Relaxed structures: ZnGa2O4

In ZnGa2O4, one Zn atom in 8 was replaced by Na or Hf. All runs used one cell of 56 atoms, in which the atoms and the lattice relaxed.

Na substituting for Zn in ZnGa2O4 (Fd-3m), 1 in 8, spin-polarized, relaxed in r2SCAN (our DFT code):
{"group": "P-43m", "cell": {"a": 8.357}, "sites": [["Ga", "4e", 0.3755, 0.3755, 0.6245], ["Ga", "12i", 0.1263, 0.1263, 0.6237], ["Na", "1a", 0, 0, 0], ["O", "4e", 0.1466, 0.1466, 0.8534], ["O", "4e", 0.3867, 0.3867, 0.3867], ["O", "12i", 0.1134, 0.1134, 0.3868], ["O", "12i", 0.1381, 0.3665, 0.6335], ["Zn", "3c", 0, 0.5, 0.5], ["Zn", "4e", 0.25, 0.25, 0.25]]}

Na substituting for Zn in ZnGa2O4 (Fd-3m), 1 in 8, spin-polarized, relaxed in PBEsol (our DFT code):
{"group": "P-43m", "cell": {"a": 8.37}, "sites": [["Ga", "4e", 0.3755, 0.3755, 0.6245], ["Ga", "12i", 0.1265, 0.1265, 0.6238], ["Na", "1a", 0, 0, 0], ["O", "4e", 0.1465, 0.1465, 0.8535], ["O", "4e", 0.3864, 0.3864, 0.3864], ["O", "12i", 0.1137, 0.1137, 0.3865], ["O", "12i", 0.1378, 0.3669, 0.6331], ["Zn", "3c", 0, 0.5, 0.5], ["Zn", "4e", 0.2501, 0.2501, 0.2501]]}

Na substituting for Zn in ZnGa2O4 (Fd-3m), 1 in 8, spin-polarized, relaxed in BEEF-vdW (VASP):
{"group": "P-43m", "cell": {"a": 8.513}, "sites": [["Ga", "4e", 0.3755, 0.3755, 0.6245], ["Ga", "12i", 0.1265, 0.1265, 0.6232], ["Na", "1a", 0, 0, 0], ["O", "4e", 0.1469, 0.1469, 0.8531], ["O", "4e", 0.387, 0.387, 0.387], ["O", "12i", 0.1131, 0.1131, 0.387], ["O", "12i", 0.1383, 0.3662, 0.6338], ["Zn", "3c", 0, 0.5, 0.5], ["Zn", "4e", 0.2501, 0.2501, 0.2501]]}

Na substituting for Zn in ZnGa2O4 (Fd-3m), 1 in 8, spin-polarized, relaxed in r2SCAN+D3(BJ)-ATM (our DFT code):
{"group": "P-43m", "cell": {"a": 8.342}, "sites": [["Ga", "4e", 0.3756, 0.3756, 0.6244], ["Ga", "12i", 0.1263, 0.1263, 0.6238], ["Na", "1a", 0, 0, 0], ["O", "4e", 0.1464, 0.1464, 0.8536], ["O", "4e", 0.3866, 0.3866, 0.3866], ["O", "12i", 0.1135, 0.1135, 0.3868], ["O", "12i", 0.138, 0.3665, 0.6335], ["Zn", "3c", 0, 0.5, 0.5], ["Zn", "4e", 0.25, 0.25, 0.25]]}

Hf substituting for Zn in ZnGa2O4 (Fd-3m), 1 in 8, relaxed in r2SCAN (our DFT code):
{"group": "P-43m", "cell": {"a": 8.413}, "sites": [["Ga", "4e", 0.3755, 0.3755, 0.6245], ["Ga", "12i", 0.1271, 0.1271, 0.6174], ["Hf", "1a", 0, 0, 0], ["O", "4e", 0.1345, 0.1345, 0.8655], ["O", "4e", 0.3872, 0.3872, 0.3872], ["O", "12i", 0.1117, 0.1117, 0.3836], ["O", "12i", 0.1364, 0.3617, 0.6383], ["Zn", "3c", 0, 0.5, 0.5], ["Zn", "4e", 0.252, 0.252, 0.252]]}

Hf substituting for Zn in ZnGa2O4 (Fd-3m), 1 in 8, relaxed in PBEsol (our DFT code):
{"group": "P-43m", "cell": {"a": 8.422}, "sites": [["Ga", "4e", 0.3755, 0.3755, 0.6245], ["Ga", "12i", 0.1271, 0.1271, 0.6175], ["Hf", "1a", 0, 0, 0], ["O", "4e", 0.1343, 0.1343, 0.8657], ["O", "4e", 0.3868, 0.3868, 0.3868], ["O", "12i", 0.112, 0.112, 0.3832], ["O", "12i", 0.136, 0.362, 0.638], ["Zn", "3c", 0, 0.5, 0.5], ["Zn", "4e", 0.2518, 0.2518, 0.2518]]}

Hf substituting for Zn in ZnGa2O4 (Fd-3m), 1 in 8, relaxed in BEEF-vdW (VASP):
{"group": "P-43m", "cell": {"a": 8.566}, "sites": [["Ga", "4e", 0.3755, 0.3755, 0.6245], ["Ga", "12i", 0.1269, 0.1269, 0.6176], ["Hf", "1a", 0, 0, 0], ["O", "4e", 0.1329, 0.1329, 0.8671], ["O", "4e", 0.3873, 0.3873, 0.3873], ["O", "12i", 0.1117, 0.1117, 0.3842], ["O", "12i", 0.1363, 0.3611, 0.6389], ["Zn", "3c", 0, 0.5, 0.5], ["Zn", "4e", 0.2519, 0.2519, 0.2519]]}

Hf substituting for Zn in ZnGa2O4 (Fd-3m), 1 in 8, relaxed in r2SCAN+D3(BJ)-ATM (our DFT code):
{"group": "P-43m", "cell": {"a": 8.397}, "sites": [["Ga", "4e", 0.3755, 0.3755, 0.6245], ["Ga", "12i", 0.1271, 0.1271, 0.6174], ["Hf", "1a", 0, 0, 0], ["O", "4e", 0.1346, 0.1346, 0.8654], ["O", "4e", 0.3871, 0.3871, 0.3871], ["O", "12i", 0.1118, 0.1118, 0.3835], ["O", "12i", 0.1363, 0.3618, 0.6382], ["Zn", "3c", 0, 0.5, 0.5], ["Zn", "4e", 0.252, 0.252, 0.252]]}
